Relaxed structures: CaCuOS

In CaCuOS, every S atom was replaced by Se or Te. Each began in the structure of CaCuOS, and the atoms and the lattice relaxed within its symmetry.

CaCuOSe (Pmmm), held on the lattice of CaCuOS, relaxed in PBE (GPAW):
{"group": "Pmmm", "cell": {"a": 3.691, "b": 4.066, "c": 4.485}, "sites": [["Ca", "1h", 0.5, 0.5, 0.5], ["Cu", "1a", 0, 0, 0], ["O", "1e", 0, 0.5, 0], ["Se", "1c", 0, 0, 0.5]]}
